Relaxed structures: MgZnO2

Biaxial strain was applied to MgZnO2 in the (10-10) plane. Positive strain is tensile. The atoms and the rest of the lattice relaxed, so that the only stress is the imposed one.

MgZnO2 (P-6m2), +1% biaxial strain in the (10-10) plane, relaxed in r2SCAN (VASP):
{"group": "Amm2", "cell": {"a": 4.319, "b": 3.506, "c": 5.939}, "sites": [["Mg", "2a", 0, 0, 0.3318], ["O", "2a", 0, 0, 0.6686], ["O", "2b", 0.5, 0, 0.3311], ["Zn", "2b", 0.5, 0, 0.6684]]}

MgZnO2 (P-6m2), +1% biaxial strain in the (10-10) plane, relaxed in PBEsol (Quantum ESPRESSO):
{"group": "Amm2", "cell": {"a": 4.325, "b": 3.507, "c": 5.94}, "sites": [["Mg", "2a", 0, 0, 0.3319], ["O", "2a", 0, 0, 0.6688], ["O", "2b", 0.5, 0, 0.3311], ["Zn", "2b", 0.5, 0, 0.6683]]}

MgZnO2 (P-6m2), +2% biaxial strain in the (10-10) plane, relaxed in r2SCAN (VASP):
{"group": "Amm2", "cell": {"a": 4.361, "b": 3.541, "c": 5.867}, "sites": [["Mg", "2a", 0, 0, 0.3305], ["O", "2a", 0, 0, 0.6709], ["O", "2b", 0.5, 0, 0.3287], ["Zn", "2b", 0.5, 0, 0.6699]]}

MgZnO2 (P-6m2), +2% biaxial strain in the (10-10) plane, relaxed in PBEsol (Quantum ESPRESSO):
{"group": "Amm2", "cell": {"a": 4.367, "b": 3.541, "c": 5.867}, "sites": [["Mg", "2a", 0, 0, 0.6696], ["O", "2a", 0, 0, 0.329], ["O", "2b", 0.5, 0, 0.6712], ["Zn", "2b", 0.5, 0, 0.3301]]}

MgZnO2 (P-6m2), +2% biaxial strain in the (10-10) plane, relaxed in LDA (VASP):
{"group": "Amm2", "cell": {"a": 4.313, "b": 3.506, "c": 5.808}, "sites": [["Mg", "2a", 0, 0, 0.3303], ["O", "2a", 0, 0, 0.671], ["O", "2b", 0.5, 0, 0.3288], ["Zn", "2b", 0.5, 0, 0.6699]]}

MgZnO2 (P-6m2), +3% biaxial strain in the (10-10) plane, relaxed in r2SCAN (VASP):
{"group": "Amm2", "cell": {"a": 4.404, "b": 3.576, "c": 5.795}, "sites": [["Mg", "2a", 0, 0, 0.6709], ["O", "2a", 0, 0, 0.3267], ["O", "2b", 0.5, 0, 0.6738], ["Zn", "2b", 0.5, 0, 0.3286]]}

MgZnO2 (P-6m2), +3% biaxial strain in the (10-10) plane, relaxed in PBEsol (Quantum ESPRESSO):
{"group": "Amm2", "cell": {"a": 4.41, "b": 3.576, "c": 5.794}, "sites": [["Mg", "2a", 0, 0, 0.6712], ["O", "2a", 0, 0, 0.3267], ["O", "2b", 0.5, 0, 0.6737], ["Zn", "2b", 0.5, 0, 0.3285]]}

MgZnO2 (P-6m2), +3% biaxial strain in the (10-10) plane, relaxed in LDA (VASP):
{"group": "Amm2", "cell": {"a": 4.355, "b": 3.54, "c": 5.734}, "sites": [["Mg", "2a", 0, 0, 0.6713], ["O", "2a", 0, 0, 0.3266], ["O", "2b", 0.5, 0, 0.6737], ["Zn", "2b", 0.5, 0, 0.3284]]}

MgZnO2 (P-6m2), +3% biaxial strain in the (10-10) plane, other dimensions held, relaxed in r2SCAN (VASP):
{"group": "Amm2", "cell": {"a": 4.404, "b": 3.576, "c": 6.013}, "sites": [["Mg", "2a", 0, 0, 0.6684], ["O", "2a", 0, 0, 0.3307], ["O", "2b", 0.5, 0, 0.6695], ["Zn", "2b", 0.5, 0, 0.3314]]}

MgZnO2 (P-6m2), +3% biaxial strain in the (10-10) plane, other dimensions held, relaxed in PBEsol (Quantum ESPRESSO):
{"group": "Amm2", "cell": {"a": 4.41, "b": 3.576, "c": 6.013}, "sites": [["Mg", "2a", 0, 0, 0.6684], ["O", "2a", 0, 0, 0.3306], ["O", "2b", 0.5, 0, 0.6695], ["Zn", "2b", 0.5, 0, 0.3315]]}

MgZnO2 (P-6m2), +3% biaxial strain in the (10-10) plane, other dimensions held, relaxed in LDA (VASP):
{"group": "Amm2", "cell": {"a": 4.355, "b": 3.54, "c": 5.954}, "sites": [["Mg", "2a", 0, 0, 0.6685], ["O", "2a", 0, 0, 0.3306], ["O", "2b", 0.5, 0, 0.6695], ["Zn", "2b", 0.5, 0, 0.3314]]}
